Relaxed structures: Y8GaAl2

One point defect at a time was put into Y8GaAl2: Ga-on-Al antisite; Y vacancy (next to 3 Al, 1 Ga and 7 Y); Y interstitial. The perfect cell has 33 atoms. Its lattice was held, and the atoms relaxed.

A neutral Ga-on-Al antisite in Y8GaAl2 (P-1), 33-atom cell, relaxed in r2SCAN:
33
Lattice="-1.6854 5.0479 6.5047 -7.7462 2.524 -6.4331 -9.4315 -7.5719 0.0716" pbc="T T T"
Ga -7.756 2.52 -6.425
Y -8.566 0.003 -4.971
Ga -11.609 -0.007 -4.743
Y -13.7 -2.526 -4.326
Y -6.777 2.523 -3.447
Y -10.393 -2.504 -2.898
Y -10.39 2.514 -2.905
Y -12.898 0.017 -1.967
Y -12.884 -5.052 -1.863
Al -5.538 -0.004 -1.612
Al -14.986 -2.516 -1.514
Y -8.613 0.003 -1.331
Y -8.644 5.046 -1.343
Y -6.41 -2.552 -0.071
Y -6.461 2.528 -0.092
Y -15.881 0.023 -0.017
Ga -9.412 -2.526 0.08
Ga -9.454 2.53 0.086
Y -12.398 -2.495 0.224
Y -2.99 -0.059 0.164
Y -12.439 2.556 0.228
Y -10.237 -5.056 1.512
Y -10.245 0.006 1.516
Al -3.875 2.517 1.624
Al -13.32 0.017 1.775
Y -5.967 -0.013 2.013
Y -5.959 5.061 2.036
Y -8.461 2.525 3.047
Y -8.471 -2.525 3.054
Y -12.089 -2.533 3.596
Y -5.165 2.511 4.433
Al -7.24 -0.006 4.849
Y -10.331 -0.002 5.146

A neutral Ga-on-Al antisite in Y8GaAl2 (P-1), 33-atom cell, relaxed in PBEsol (doubtful: it relaxed to a cell whose proportions differ from the given one's by over 8%):
33
Lattice="-1.6069 5.0182 6.447 -7.5228 2.5091 -6.4116 -9.1297 -7.5274 0.0354" pbc="T T T"
Ga -7.532 2.505 -6.405
Y -8.302 0.001 -4.911
Ga -11.318 -0.004 -4.723
Y -13.35 -2.501 -4.39
Y -6.556 2.506 -3.448
Y -10.079 -2.497 -2.912
Y -10.08 2.501 -2.925
Y -12.422 -5.019 -1.864
Y -12.42 0.011 -1.941
Al -5.315 -0.001 -1.652
Al -14.464 -2.502 -1.569
Y -8.363 0.001 -1.408
Y -8.395 5.016 -1.415
Y -6.176 -2.53 -0.154
Y -6.252 2.506 -0.172
Y -15.36 0.026 -0.125
Ga -9.162 2.514 0.049
Ga -9.092 -2.509 0.053
Y -12.001 -2.487 0.225
Y -2.909 -0.057 0.199
Y -12.065 2.543 0.235
Y -9.883 -5.025 1.515
Y -9.893 0.006 1.52
Al -3.796 2.502 1.607
Al -12.941 0.01 1.722
Y -5.833 -0.013 1.936
Y -5.825 5.023 1.94
Y -8.181 -2.508 3.011
Y -8.166 2.51 2.992
Y -11.703 -2.511 3.518
Y -4.909 2.498 4.425
Al -6.935 -0.005 4.765
Y -9.993 0 5.023

A neutral Y vacancy (next to 3 Al, 1 Ga and 7 Y) in Y8GaAl2 (P-1), 33-atom cell, relaxed in r2SCAN:
32
Lattice="-1.6854 5.0479 6.5047 -7.7462 2.524 -6.4331 -9.4315 -7.5719 0.0716" pbc="T T T"
Y -8.55 0.012 -5.011
Y -13.996 -2.978 -4.78
Al -11.655 0.032 -4.52
Y -6.938 2.49 -3.256
Y -10.512 -2.579 -2.877
Y -10.541 2.571 -2.818
Y -12.917 -5.184 -1.967
Y -13.088 -0.048 -1.734
Al -5.577 0.026 -1.717
Al -14.896 -2.678 -1.646
Y -8.724 -0.037 -1.38
Y -8.604 5.091 -1.353
Y -6.368 -2.507 -0.014
Ga -9.376 2.521 0.048
Y -6.416 2.499 0.02
Ga -9.332 -2.538 0.164
Y -2.822 -0.052 0.205
Y -12.406 2.699 0.249
Y -12.362 -2.64 0.258
Ga -18.142 0.003 0.305
Y -10.197 -5.077 1.543
Y -10.234 0.007 1.532
Y -6.248 5.57 1.471
Al -3.832 2.454 1.647
Al -13.285 0.025 1.7
Y -6.023 -0.016 2.149
Y -8.478 2.593 3.066
Y -8.486 -2.568 3.24
Y -12.076 -2.514 3.615
Y -5.252 2.742 4.287
Al -7.191 0.097 4.915
Y -10.282 -0.015 5.165

A neutral Y vacancy (next to 3 Al, 1 Ga and 7 Y) in Y8GaAl2 (P-1), 33-atom cell, relaxed in PBEsol (doubtful: it relaxed to a cell whose proportions differ from the given one's by over 8%):
32
Lattice="-1.6069 5.0182 6.447 -7.5228 2.5091 -6.4116 -9.1297 -7.5274 0.0354" pbc="T T T"
Y -8.308 0 -4.944
Y -13.605 -2.929 -4.843
Al -11.364 0.022 -4.563
Y -6.708 2.454 -3.273
Y -10.183 -2.533 -2.906
Y -10.222 2.518 -2.852
Y -12.463 -5.116 -1.999
Al -5.315 0.017 -1.754
Al -14.412 -2.64 -1.74
Y -12.633 -0.034 -1.75
Y -8.395 -5.009 -1.366
Y -8.457 -0.051 -1.393
Y -8.391 5.057 -1.382
Y -6.151 -2.497 -0.119
Y -6.196 2.491 -0.084
Ga -9.092 2.497 0.03
Y -11.972 -2.605 0.207
Ga -9.03 -2.518 0.212
Ga -17.578 0.015 0.22
Y -2.712 -0.026 0.206
Y -12.026 2.635 0.231
Y -6.069 5.495 1.416
Y -9.855 -5.032 1.588
Al -12.893 0.021 1.619
Y -9.867 0.016 1.569
Al -3.762 2.461 1.637
Y -5.866 -0.016 2.024
Y -8.144 2.601 2.992
Y -8.186 -2.54 3.233
Y -11.69 -2.493 3.519
Y -4.97 2.652 4.351
Al -6.928 0.069 4.801

A neutral Y interstitial in Y8GaAl2 (P-1), 33-atom cell, relaxed in r2SCAN:
34
Lattice="-1.6854 5.0479 6.5047 -7.7462 2.524 -6.4331 -9.4315 -7.5719 0.0716" pbc="T T T"
Al -11.373 0.105 -4.756
Y -13.653 -2.441 -4.455
Y -8.252 -0.44 -4.468
Y -6.64 2.355 -3.479
Y -10.094 2.443 -2.899
Y -10.372 -2.858 -2.808
Y -13.026 -5.183 -2.5
Al -5.854 -0.229 -2.19
Y -12.605 -0.076 -1.868
Al -15.129 -2.62 -1.733
Y -8.339 -5.048 -1.098
Y -8.705 -0.227 -1.133
Y -8.703 4.928 -1.067
Ga -11.101 -5.077 -0.423
Y -3.725 0.054 -0.194
Y -15.951 -0.114 -0.061
Y -6.333 2.227 -0.111
Y -6.323 -2.394 -0.002
Y -12.592 -2.651 0.054
Ga -9.285 2.364 0.148
Y -12.204 2.654 0.154
Ga -9.544 -2.669 0.346
Y -0.785 -0.147 0.291
Al -13.334 0.031 1.385
Y -10.406 -0.06 1.48
Al -3.483 2.414 1.656
Y -6.042 4.803 1.753
Y -9.744 -4.95 2.188
Y -5.586 -0.006 2.474
Y -8.253 -2.156 3.067
Y -8.279 2.054 3.079
Y -11.98 -2.34 3.497
Y -4.807 2.678 4.391
Al -7.054 -0.044 5.14

A neutral Y interstitial in Y8GaAl2 (P-1), 33-atom cell, relaxed in PBEsol:
34
Lattice="-1.6069 5.0182 6.447 -7.5228 2.5091 -6.4116 -9.1297 -7.5274 0.0354" pbc="T T T"
Al -11.098 0.103 -4.791
Y -13.245 -2.444 -4.558
Y -8.052 -0.393 -4.467
Y -6.419 2.347 -3.465
Y -9.817 2.452 -2.926
Y -10.049 -2.822 -2.819
Y -12.598 -5.157 -2.549
Al -5.662 -0.21 -2.172
Y -12.218 -0.052 -1.908
Al -14.588 -2.581 -1.818
Y -8.492 -0.212 -1.173
Y -8.437 4.902 -1.095
Ga -10.789 -5.07 -0.424
Y -15.43 -0.106 -0.155
Y -3.59 0.063 -0.18
Y -6.07 2.266 -0.168
Y -6.154 -2.389 -0.064
Y -12.152 -2.613 0.028
Ga -8.95 2.356 0.129
Y -11.806 2.584 0.183
Ga -9.198 -2.677 0.316
Y -0.71 -0.14 0.309
Al -12.889 0.009 1.312
Y -9.971 -0.079 1.521
Al -3.416 2.424 1.678
Y -5.853 4.807 1.709
Y -9.422 -4.954 2.144
Y -5.505 0.003 2.325
Y -7.96 -2.233 3.038
Y -8.028 2.125 3.046
Y -11.574 -2.393 3.444
Y -4.67 2.59 4.426
Al -6.765 -0.027 5.037
Y -9.702 -0.008 5.253
